Relaxed structures: Nb3Ru4In

In Nb3Ru4In, one Ru atom in 16 (next to 1 In, 7 Nb and 6 Ru) was replaced by Co, Cu or Pt. All runs used one cell of 32 atoms, in which the atoms and the lattice relaxed.

Co substituting for Ru (next to 1 In, 7 Nb and 6 Ru) in Nb3Ru4In (R-3m), 1 in 16, relaxed in r2SCAN:
{"group": "R3m", "cell": {"a": 8.904, "c": 22.12}, "sites": [["Co", "3a", 0, 0, 0.153], ["In", "3a", 0, 0, 0.003], ["In", "9b", 0.0019, 0.501, 0.0001], ["Nb", "3a", 0, 0, 0.2557], ["Nb", "3a", 0, 0, 0.4978], ["Nb", "3a", 0, 0, 0.748], ["Nb", "9b", 0.0138, 0.5069, 0.75], ["Nb", "9b", 0.1674, 0.3348, 0.5834], ["Nb", "9b", 0.1702, 0.3403, 0.8306], ["Ru", "3a", 0, 0, 0.3809], ["Ru", "3a", 0, 0, 0.6188], ["Ru", "3a", 0, 0, 0.8716], ["Ru", "9b", 0.0003, 0.5002, 0.1272], ["Ru", "9b", 0.0018, 0.5009, 0.6207], ["Ru", "9b", 0.0049, 0.5024, 0.3755], ["Ru", "9b", 0.1677, 0.3354, 0.2068]]}

Co substituting for Ru (next to 1 In, 7 Nb and 6 Ru) in Nb3Ru4In (R-3m), 1 in 16, relaxed in PBEsol:
{"group": "R3m", "cell": {"a": 8.857, "c": 21.942}, "sites": [["Co", "3a", 0, 0, 0.1512], ["In", "3a", 0, 0, 0.0039], ["In", "9b", 0.0019, 0.5009, 0.9999], ["Nb", "3a", 0, 0, 0.2554], ["Nb", "3a", 0, 0, 0.4983], ["Nb", "3a", 0, 0, 0.7481], ["Nb", "9b", 0.012, 0.506, 0.7499], ["Nb", "9b", 0.1674, 0.3348, 0.5834], ["Nb", "9b", 0.1694, 0.3388, 0.8308], ["Ru", "3a", 0, 0, 0.3809], ["Ru", "3a", 0, 0, 0.619], ["Ru", "3a", 0, 0, 0.8716], ["Ru", "9b", 0.001, 0.5005, 0.1272], ["Ru", "9b", 0.002, 0.501, 0.6208], ["Ru", "9b", 0.005, 0.5025, 0.3759], ["Ru", "9b", 0.167, 0.334, 0.2064]]}

Co substituting for Ru (next to 1 In, 7 Nb and 6 Ru) in Nb3Ru4In (R-3m), 1 in 16, relaxed in HSE06:
{"group": "R3m", "cell": {"a": 8.853, "c": 22.054}, "sites": [["Co", "3a", 0, 0, 0.8449], ["In", "3a", 0, 0, 0.997], ["In", "9b", 0.1677, 0.3354, 0.3331], ["Nb", "3a", 0, 0, 0.2515], ["Nb", "3a", 0, 0, 0.503], ["Nb", "3a", 0, 0, 0.7442], ["Nb", "9b", 0.0016, 0.5008, 0.7499], ["Nb", "9b", 0.01, 0.505, 0.5033], ["Nb", "9b", 0.1749, 0.3497, 0.5831], ["Ru", "3a", 0, 0, 0.128], ["Ru", "3a", 0, 0, 0.3815], ["Ru", "3a", 0, 0, 0.6194], ["Ru", "9b", 0.0005, 0.5003, 0.8728], ["Ru", "9b", 0.0032, 0.5016, 0.1261], ["Ru", "9b", 0.1674, 0.3349, 0.7129], ["Ru", "9b", 0.1693, 0.3386, 0.9585]]}

Co substituting for Ru (next to 1 In, 7 Nb and 6 Ru) in Nb3Ru4In (R-3m), 1 in 16, relaxed in HSE12s:
{"group": "R3m", "cell": {"a": 8.843, "c": 21.962}, "sites": [["Co", "3a", 0, 0, 0.3454], ["In", "3a", 0, 0, 0.4965], ["In", "9b", 0.1676, 0.3353, 0.8332], ["Nb", "3a", 0, 0, 0.003], ["Nb", "3a", 0, 0, 0.2454], ["Nb", "3a", 0, 0, 0.7513], ["Nb", "9b", 0.0016, 0.5008, 0.2497], ["Nb", "9b", 0.0096, 0.5048, 0.0033], ["Nb", "9b", 0.1737, 0.3474, 0.0831], ["Ru", "3a", 0, 0, 0.12], ["Ru", "3a", 0, 0, 0.6279], ["Ru", "3a", 0, 0, 0.8815], ["Ru", "9b", 0.0004, 0.5002, 0.3728], ["Ru", "9b", 0.0037, 0.5019, 0.6263], ["Ru", "9b", 0.1675, 0.335, 0.2129], ["Ru", "9b", 0.1694, 0.3388, 0.4582]]}

Cu substituting for Ru (next to 1 In, 7 Nb and 6 Ru) in Nb3Ru4In (R-3m), 1 in 16, relaxed in r2SCAN:
{"group": "R3m", "cell": {"a": 8.951, "c": 21.925}, "sites": [["Cu", "3a", 0, 0, 0.6136], ["In", "3a", 0, 0, 0.4975], ["In", "9b", 0.0022, 0.5011, 0.5006], ["Nb", "3a", 0, 0, 0.2502], ["Nb", "3a", 0, 0, 0.7393], ["Nb", "3a", 0, 0, 0.9999], ["Nb", "9b", 0.1668, 0.3335, 0.583], ["Nb", "9b", 0.1676, 0.3352, 0.0857], ["Nb", "9b", 0.1745, 0.3491, 0.3353], ["Ru", "3a", 0, 0, 0.1236], ["Ru", "3a", 0, 0, 0.3702], ["Ru", "3a", 0, 0, 0.8801], ["Ru", "9b", 0.1667, 0.3334, 0.2136], ["Ru", "9b", 0.1672, 0.3343, 0.9622], ["Ru", "9b", 0.1674, 0.3349, 0.455], ["Ru", "9b", 0.1761, 0.3522, 0.7064]]}

Cu substituting for Ru (next to 1 In, 7 Nb and 6 Ru) in Nb3Ru4In (R-3m), 1 in 16, relaxed in PBEsol:
{"group": "R3m", "cell": {"a": 8.893, "c": 21.798}, "sites": [["Cu", "3a", 0, 0, 0.8855], ["In", "3a", 0, 0, 0.0024], ["In", "9b", 0.1672, 0.3345, 0.3326], ["Nb", "3a", 0, 0, 0.2504], ["Nb", "3a", 0, 0, 0.5003], ["Nb", "3a", 0, 0, 0.7586], ["Nb", "9b", 0.001, 0.5005, 0.2502], ["Nb", "9b", 0.0017, 0.5009, 0.7478], ["Nb", "9b", 0.0128, 0.5064, 0.4983], ["Ru", "3a", 0, 0, 0.1302], ["Ru", "3a", 0, 0, 0.3769], ["Ru", "3a", 0, 0, 0.621], ["Ru", "9b", 0.0005, 0.5003, 0.6198], ["Ru", "9b", 0.0019, 0.5009, 0.8711], ["Ru", "9b", 0.0026, 0.5013, 0.3782], ["Ru", "9b", 0.0155, 0.5078, 0.1268]]}

Cu substituting for Ru (next to 1 In, 7 Nb and 6 Ru) in Nb3Ru4In (R-3m), 1 in 16, relaxed in HSE06:
{"group": "R3m", "cell": {"a": 8.914, "c": 21.821}, "sites": [["Cu", "3a", 0, 0, 0.1116], ["In", "3a", 0, 0, 0.9971], ["In", "9b", 0.0033, 0.5017, 0.0006], ["Nb", "3a", 0, 0, 0.2349], ["Nb", "3a", 0, 0, 0.5004], ["Nb", "3a", 0, 0, 0.7506], ["Nb", "9b", 0, 0.5, 0.7499], ["Nb", "9b", 0.168, 0.336, 0.5855], ["Nb", "9b", 0.1773, 0.3546, 0.8354], ["Ru", "3a", 0, 0, 0.3816], ["Ru", "3a", 0, 0, 0.6238], ["Ru", "3a", 0, 0, 0.8706], ["Ru", "9b", 0.001, 0.5005, 0.129], ["Ru", "9b", 0.0014, 0.5007, 0.38], ["Ru", "9b", 0.1669, 0.3337, 0.9554], ["Ru", "9b", 0.1774, 0.3547, 0.2074]]}

Cu substituting for Ru (next to 1 In, 7 Nb and 6 Ru) in Nb3Ru4In (R-3m), 1 in 16, relaxed in HSE12s:
{"group": "R3m", "cell": {"a": 8.897, "c": 21.761}, "sites": [["Cu", "3a", 0, 0, 0.6125], ["In", "3a", 0, 0, 0.4976], ["In", "9b", 0.0035, 0.5018, 0.5005], ["Nb", "3a", 0, 0, 0.0005], ["Nb", "3a", 0, 0, 0.2504], ["Nb", "3a", 0, 0, 0.7364], ["Nb", "9b", 0.0003, 0.5002, 0.25], ["Nb", "9b", 0.168, 0.336, 0.0854], ["Nb", "9b", 0.1763, 0.3527, 0.3352], ["Ru", "3a", 0, 0, 0.1237], ["Ru", "3a", 0, 0, 0.3707], ["Ru", "3a", 0, 0, 0.8816], ["Ru", "9b", 0.0013, 0.5006, 0.6288], ["Ru", "9b", 0.0018, 0.5009, 0.8798], ["Ru", "9b", 0.1668, 0.3336, 0.4554], ["Ru", "9b", 0.1772, 0.3543, 0.7071]]}

Pt substituting for Ru (next to 1 In, 7 Nb and 6 Ru) in Nb3Ru4In (R-3m), 1 in 16, relaxed in r2SCAN:
{"group": "R3m", "cell": {"a": 8.936, "c": 22.183}, "sites": [["In", "3a", 0, 0, 0.0031], ["In", "9b", 0.1668, 0.3335, 0.333], ["Nb", "3a", 0, 0, 0.2601], ["Nb", "3a", 0, 0, 0.4989], ["Nb", "3a", 0, 0, 0.7488], ["Nb", "9b", 0.0079, 0.5039, 0.4964], ["Nb", "9b", 0.0107, 0.5054, 0.7489], ["Nb", "9b", 0.1673, 0.3346, 0.5834], ["Pt", "3a", 0, 0, 0.1477], ["Ru", "3a", 0, 0, 0.3806], ["Ru", "3a", 0, 0, 0.6179], ["Ru", "3a", 0, 0, 0.8729], ["Ru", "9b", 0.0006, 0.5003, 0.6206], ["Ru", "9b", 0.0056, 0.5028, 0.3744], ["Ru", "9b", 0.008, 0.504, 0.127], ["Ru", "9b", 0.1681, 0.3362, 0.2063]]}

Pt substituting for Ru (next to 1 In, 7 Nb and 6 Ru) in Nb3Ru4In (R-3m), 1 in 16, relaxed in PBEsol:
{"group": "R3m", "cell": {"a": 8.886, "c": 22.016}, "sites": [["In", "3a", 0, 0, 0.0038], ["In", "9b", 0.1667, 0.3334, 0.3327], ["Nb", "3a", 0, 0, 0.26], ["Nb", "3a", 0, 0, 0.4992], ["Nb", "3a", 0, 0, 0.749], ["Nb", "9b", 0.0087, 0.5044, 0.4969], ["Nb", "9b", 0.0094, 0.5047, 0.7488], ["Nb", "9b", 0.1673, 0.3347, 0.5832], ["Pt", "3a", 0, 0, 0.1464], ["Ru", "3a", 0, 0, 0.3807], ["Ru", "3a", 0, 0, 0.6182], ["Ru", "3a", 0, 0, 0.8734], ["Ru", "9b", 0.0011, 0.5005, 0.6208], ["Ru", "9b", 0.0057, 0.5028, 0.3747], ["Ru", "9b", 0.0079, 0.5039, 0.1266], ["Ru", "9b", 0.1671, 0.3342, 0.206]]}

Pt substituting for Ru (next to 1 In, 7 Nb and 6 Ru) in Nb3Ru4In (R-3m), 1 in 16, relaxed in HSE06:
{"group": "R3m", "cell": {"a": 8.89, "c": 22.093}, "sites": [["In", "3a", 0, 0, 0.9965], ["In", "9b", 0.0012, 0.5006, 0.0003], ["Nb", "3a", 0, 0, 0.2495], ["Nb", "3a", 0, 0, 0.5013], ["Nb", "3a", 0, 0, 0.7402], ["Nb", "9b", 0.002, 0.501, 0.7499], ["Nb", "9b", 0.1712, 0.3424, 0.8378], ["Nb", "9b", 0.1726, 0.3452, 0.584], ["Pt", "3a", 0, 0, 0.8518], ["Ru", "3a", 0, 0, 0.1265], ["Ru", "3a", 0, 0, 0.3829], ["Ru", "3a", 0, 0, 0.62], ["Ru", "9b", 0.0036, 0.5018, 0.1268], ["Ru", "9b", 0.1669, 0.3337, 0.7124], ["Ru", "9b", 0.1692, 0.3383, 0.9596], ["Ru", "9b", 0.172, 0.344, 0.2063]]}

Pt substituting for Ru (next to 1 In, 7 Nb and 6 Ru) in Nb3Ru4In (R-3m), 1 in 16, relaxed in HSE12s:
{"group": "R3m", "cell": {"a": 8.872, "c": 22.048}, "sites": [["In", "3a", 0, 0, 0.9967], ["In", "9b", 0.0012, 0.5006, 0.0002], ["Nb", "3a", 0, 0, 0.2498], ["Nb", "3a", 0, 0, 0.5016], ["Nb", "3a", 0, 0, 0.7402], ["Nb", "9b", 0.0019, 0.5009, 0.7498], ["Nb", "9b", 0.1709, 0.3418, 0.8378], ["Nb", "9b", 0.1729, 0.3457, 0.5839], ["Pt", "3a", 0, 0, 0.8516], ["Ru", "3a", 0, 0, 0.1263], ["Ru", "3a", 0, 0, 0.3829], ["Ru", "3a", 0, 0, 0.6202], ["Ru", "9b", 0.0043, 0.5021, 0.1267], ["Ru", "9b", 0.1668, 0.3335, 0.7124], ["Ru", "9b", 0.1691, 0.3382, 0.9597], ["Ru", "9b", 0.1712, 0.3424, 0.2064]]}
